EuCu4Ga2 (I4/mcm)

The starting structure is that of KAu4Sn2 (I-4c2), with K replaced by Eu, Sn replaced by Ga, and Au replaced by Cu.

Method
VASP relaxed the atoms and the lattice in PBE+U, with PBE PAW potentials (Cu, Ga_d, Eu), a 520 eV cutoff, Gaussian smearing of 0.1 eV, U = 6 eV on Eu f and 5×5×5 k-points along the computed cell's own vectors. The spins are collinear and spin–orbit coupling is left out, so no moment has an orbital part. An atom's moment is the part within a sphere round it, so the atoms' moments needn't add up to the cell's. In a test, a search of spin orders like the one below ended with antiparallel spins for three in four known antiferromagnets, and with parallel ones for seven in eight ferromagnets.

Computing times, on virtual CPUs of a shared server
Method | k-points | Work | Runs | Total CPU time
PBE+U (VASP) | 5×5×5 | 1 cell of 14 atoms, relaxed | 7 | 40 h
A total includes any relaxation, mostly from another method's geometry, and further runs for band edges, spin states, other properties or references, whose cells and meshes can differ.

The PBE+U formation energy is against the pure elements, each relaxed by the same method, and has no fitted corrections. In a test on known compounds, such values lay typically 0.05 eV per atom from measured enthalpies, and over 0.18 in one case of ten. It doesn't show whether the crystal is stable against other compounds.

Structure
The crystal is tetragonal (I4/mcm). Its 14-atom cell in fractional coordinates:
a, b, c = 6.717, 6.717, 6.717 Å; α, β, γ = 108.48°, 108.48°, 111.48°
Cu 0.5535 0.5535 0.2802
Cu 0.2733 0.2733 0.7198
Cu 0.7267 0.4465 0
Cu 0.4465 0.7267 0
Cu 0.7733 0.0535 0
Cu 0.9465 0.9465 0.7198
Cu 0.2267 0.2267 0.2802
Cu 0.0535 0.7733 0
Ga 0.5926 0.5926 0.6851
Ga 0.0926 0.4074 0
Ga 0.9074 0.9074 0.3149
Ga 0.4074 0.0926 0
Eu 0 0.5 0.5
Eu 0.5 0 0.5

Spin moments in μB, in the same order of atoms:
PBE+U: 0.00 0.00 0.00 0.00 0.00 0.00 0.00 0.00 0.00 0.00 0.00 0.00 6.74 6.74

Results
Net spin moment of the 14-atom cell: PBE+U gives 14.35 μB
Formation energy: PBE+U gives −0.228 eV/atom
Volume: PBE+U gives 16.65 Å³ per atom

In PBE+U the state given has parallel spins, and no gap or one of under 0.1 eV. Its spins started with sizes of 7 μB on Eu. The crystal was first relaxed from a start with parallel spins, and two other patterns of signs were then tried at that geometry. The first state is the one given. The nearest other had antiparallel spins that cancel, and lay 2 meV per atom of Eu above it. So small a difference leaves the true order open. The relaxation kept the symmetry of the atoms and their starting spins. Any distortions of under 0.02 Å were then averaged out. The crystal started in the space group I-4c2 and ended in I4/mcm.